Crystal record: Bi3SbSeTe5 (Cm)

The starting structure is that of Bi2Te3 (R-3m), with 1/4 of the Bi replaced by Sb and 1/6 of the Te replaced by Se in one ordered arrangement.

Method
VASP relaxed the cell in PBE, with PBE PAW potentials (Se, Sb, Te, Bi_d), a 450 eV cutoff, Gaussian smearing of 0.02 eV. That geometry also served for the hybrid HSE06@PBE (GPAW). A copy was also relaxed with the machine-learned potential SevenNet-l3i5+D3(BJ).

Computing times, on virtual CPUs of a shared server
Method | k-points | One run
PBE (VASP) | 6×4×6 | not given
HSE06@PBE (GPAW) | 3×2×3 | 4.3 min on 4 CPUs
HSE06+D3(BJ) (VASP) | 3×2×3 | not given
SevenNet-l3i5+D3(BJ) | n/a | under 1 s on 1 CPU
One run is the wall time to compute the 10-atom cell from scratch, at fixed geometry with those k-points, plus any analysis of its bands, orbitals and charges, which differs between methods.

Spin-orbit coupling is left out of the properties listed below, though the crystal holds Bi, Sb and Te.

Structure
The crystal is monoclinic (Cm). Its primitive cell in POSCAR format:
Bi3SbSeTe5
1.0
0 4.3683 0
-0.871 0 7.5249
10.751 -2.1842 0.0328
Se Sb Te Bi
1 1 5 3
Direct
0.1645 0.376 0.329
0.5975 0.2018 0.195
0.0047 0.0028 0.0095
0.3221 0.1095 0.6442
0.6786 0.9006 0.3571
0.5017 0.4992 0.0035
0.8227 0.6104 0.6454
0.904 0.3026 0.808
0.4057 0.8036 0.8113
0.0985 0.6935 0.197

Sb has 2 Se at 2.86 and 4 Te at 3.02 to 3.22 Å.

Properties
Property | Method and value
Band gap (eV) | PBE gives 0.53, HSE06@PBE gives 0.88
Formation energy (eV/atom) | PBE gives −0.221, SevenNet-l3i5+D3(BJ) gives −0.235
Volume per atom (Å³) | PBE gives 35.35, SevenNet-l3i5+D3(BJ) gives 32.25
Bulk modulus (GPa) | SevenNet-l3i5+D3(BJ) gives 37
Harmonic-mean electron mass (m_e) | PBE gives 0.133

In PBE the gap is direct; the valence edge is mainly Te p; the conduction edge is mainly Bi p, Sb p and Te s.

Stability
At 0 K, SevenNet-l3i5+D3(BJ) finds no imaginary vibration in a supercell of 80 atoms.